Computed properties of Zr2HgAl (Cmmm)

Zr2HgAl was derived from Zr2ZnAl (P4/mmm) by replacing Zn by Hg, then relaxing it anew from a structure of space group Cmmm.

How was it computed?
Structure relaxed by r2SCAN in the program VASP. Also run on that structure: RPA@r2SCAN (VASP). Relaxed separately: PBEsol (GPAW) and the machine-learned potential PET-OMat-S.

Computing times, on virtual CPUs of a shared Intel Xeon server
Method | k-points | One run
r2SCAN (VASP) | 8×8×12 | not given
PBEsol (GPAW) | 8×8×12 | 3.4 min on 2 CPUs
RPA@r2SCAN (VASP) | n/a | not given
PET-OMat-S | n/a | under 1 s on 1 CPU
One run is the wall time to compute the 4-atom cell from scratch, at fixed geometry with those k-points, plus any analysis of its bands, orbitals and charges, which differs between methods. The RPA's time for a cell covers about twenty starts of its program, on the primitive cell and several k-meshes, which count as one run.

The RPA's numerical error is about 5 meV per atom in a crystal with a clear gap and 15 in one without, or at times three times that, so it doesn't resolve smaller differences. The Fermi velocity is from interpolated bands, which at times puts it 10 to 20% too low. The density of states is a broadened average over interpolated bands, and can be 20% or more from the value at the Fermi level itself.

Where are the atoms?
The crystal is orthorhombic (Cmmm). Its primitive cell in extended XYZ format, in Å:
4
Lattice="3.0113 -4.2484 0 3.0113 4.2484 0 0 0 3.1585" pbc="T T T"
Al 0 0 1.579
Hg 3.011 0 1.579
Zr 1.506 2.124 0
Zr 1.506 -2.124 0

What does the calculation predict?
Property | r2SCAN | PBEsol | RPA@r2SCAN | PET-OMat-S
Formation energy (eV/atom) | −0.356 | −0.388 | −0.352 | −0.291
Volume per atom (Å³) | 20.20 | 19.64 | n/a | 20.51
Bulk modulus (GPa) | n/a | n/a | n/a | 102
Density of states at E_F (states/eV per atom) | 0.65 | 0.66 | n/a | n/a
Mean Fermi velocity (10⁵ m/s) | 4.3 | 4.0 | n/a | n/a

It has no band gap in r2SCAN, and the states at the Fermi level are mainly Zr d.

What is known of its stability?
At 0 K, PET-OMat-S finds no imaginary vibration in a supercell of 64 atoms. In r2SCAN another structure, of space group P4/mmm, lies 31 meV/atom lower. In RPA@r2SCAN (VASP), at the r2SCAN geometry, another structure, of space group P4/mmm, lies 25 meV/atom lower.